Relaxed structures: InGa2Al2P5

Films of InGa2Al2P5 with (100) faces were cut to different thicknesses. Each has the bulk's composition, and bare surfaces. Indices refer to the conventional cell of the ordered crystal (I-4m2). The in-plane lattice was held at the bulk's, and all atoms relaxed.

The (100) surface of InGa2Al2P5 (I-4m2), 3.9 Å film, relaxed in PBEsol (VASP):
20
Lattice="3.9139 0 0 0 27.7288 0 0 0 14.9569" pbc="T T F"
P 0 6.853 5.903
P 0 1.365 6.057
P 0 23.002 6.319
P 0 12.025 6.562
P 0 18.031 6.703
Al 1.957 5.951 6.812
In 1.957 0.224 7.033
Ga 0 3.202 7.422
Ga 1.957 11.066 7.408
Al 1.957 22.265 7.372
Ga 1.957 17.066 7.535
Ga 0 24.93 7.549
Al 0 8.401 7.585
In 0 14.089 7.924
Al 0 19.815 8.144
P 1.957 4.166 8.254
P 1.957 25.889 8.395
P 1.957 9.137 8.638
P 1.957 15.23 8.9
P 1.957 20.717 9.054

The (100) surface of InGa2Al2P5 (I-4m2), 5.9 Å film, relaxed in PBEsol (VASP):
30
Lattice="3.9139 0 0 0 27.7288 0 0 0 16.9139" pbc="T T F"
P 0 12.288 6.208
P 0 1.616 6.274
P 0 6.927 6.337
P 0 18.104 6.339
P 0 23.516 6.317
In 1.957 0.193 6.784
Ga 1.957 11.172 6.846
Al 1.957 5.79 6.891
Ga 1.957 16.96 6.9
Al 1.957 22.374 6.867
Ga 0 2.626 8.457
P 1.957 4.019 8.457
Al 0 8.056 8.457
P 1.957 9.447 8.457
In 0 13.572 8.457
P 1.957 15.193 8.457
Al 0 19.237 8.457
P 1.957 20.623 8.457
Ga 0 24.618 8.457
P 1.957 26.001 8.457
Al 1.957 5.79 10.023
Ga 1.957 16.96 10.014
Al 1.957 22.374 10.047
In 1.957 0.193 10.13
Ga 1.957 11.172 10.068
P 0 1.616 10.64
P 0 6.927 10.577
P 0 18.104 10.575
P 0 23.516 10.597
P 0 12.288 10.706

The (100) surface of InGa2Al2P5 (I-4m2), 7.8 Å film, relaxed in PBEsol (VASP):
40
Lattice="3.9139 0 0 0 27.7288 0 0 0 18.8708" pbc="T T F"
P 0 12.256 6.175
P 0 1.649 6.253
P 0 6.95 6.343
P 0 18.089 6.341
P 0 23.493 6.294
In 1.957 0.286 6.913
Ga 1.957 11.208 6.931
Al 1.957 5.872 7.017
Ga 1.957 17.005 7.013
Al 1.957 22.414 6.97
Ga 0 2.743 8.339
In 0 13.678 8.289
Ga 0 24.712 8.316
Al 0 8.166 8.36
Al 0 19.314 8.361
P 1.957 4.093 8.523
P 1.957 9.52 8.537
P 1.957 15.253 8.531
P 1.957 20.668 8.514
P 1.957 26.054 8.454
P 0 1.389 10.339
P 0 17.958 10.348
P 0 23.385 10.334
P 0 6.804 10.356
P 0 12.19 10.416
Al 1.957 5.449 10.51
Ga 1.957 16.607 10.532
Al 1.957 22.03 10.511
Ga 1.957 10.848 10.554
In 1.957 27.542 10.582
Ga 0 3.14 11.858
Al 0 8.55 11.901
Al 0 19.737 11.854
Ga 0 25.073 11.94
In 0 14.151 11.958
P 1.957 4.225 12.53
P 1.957 20.814 12.528
P 1.957 9.628 12.577
P 1.957 15.513 12.618
P 1.957 26.121 12.695
